Crystal record: CdZnSnGeO6 (R3)

CdZnSnGeO6 was modelled from CdZnSn2O6 (R3; itself made from CdSnO3 by substitution) by replacing 50% of the Sn by Ge in an ordered pattern.

We optimised the atoms and lattice with plane-wave PBE in our DFT code, keeping the symmetry. We then ran the hybrid HSE06 (VASP) on the result. For comparison we relaxed it with the machine-learned potential MACE-MPA-0 and r2SCAN (our DFT code).

Computing times, on virtual CPUs of a shared Intel Xeon (Granite Rapids) server
Method | k-points | One run
PBE (our DFT code) | 6×6×6 | 74 s on 1 CPU
r2SCAN (our DFT code) | 6×6×6 | 37 s on 1 CPU
HSE06 (VASP) | 3×3×3 | not given
MACE-MPA-0 | n/a | under 1 s on 1 CPU
One run is the wall time to compute the 10-atom cell from scratch, at fixed geometry with those k-points, plus any analysis of its bands, orbitals and charges, which differs between methods.

The crystal is trigonal (R3). Its primitive cell in extended XYZ format, in Å:
10
Lattice="2.6587 1.535 5.1812 -2.6587 1.535 5.1812 0 -3.07 5.1812" pbc="T T T"
O 0.935 -1.733 6.788
O -0.837 -1.737 8.99
O 1.923 0.144 8.99
O -1.968 0.056 6.788
O 1.033 1.676 6.788
O -1.086 1.593 8.99
Zn 0 0 9.105
Cd 0 0 5.668
Ge 0 0 2.513
Sn 0 0 13.099

Zn has 3 O at 1.93 Å; Cd has 6 O at 2.27 to 2.44 Å; Sn has 6 O at 2.07 to 2.12 Å.

Property | PBE | HSE06 | MACE-MPA-0 | r2SCAN
Band gap (eV) | 1.52 | 3.12 | n/a | 2.28
Formation energy (eV/atom) | −1.445 | n/a | −1.621 | −1.672
Volume per atom (Å³) | 12.69 | n/a | 12.72 | 11.32
Bulk modulus (GPa) | 85 | n/a | 91 | n/a
Harmonic-mean electron mass (m_e) | 0.210 | n/a | n/a | 0.222
Shear modulus (GPa) | 40 | n/a | 43 | n/a
Debye temperature from elasticity (K) | 367 | n/a | 379 | n/a

In PBE the gap is nearly direct; the valence edge is mainly O p.

At 0 K, PBE finds no imaginary vibration at the zone centre.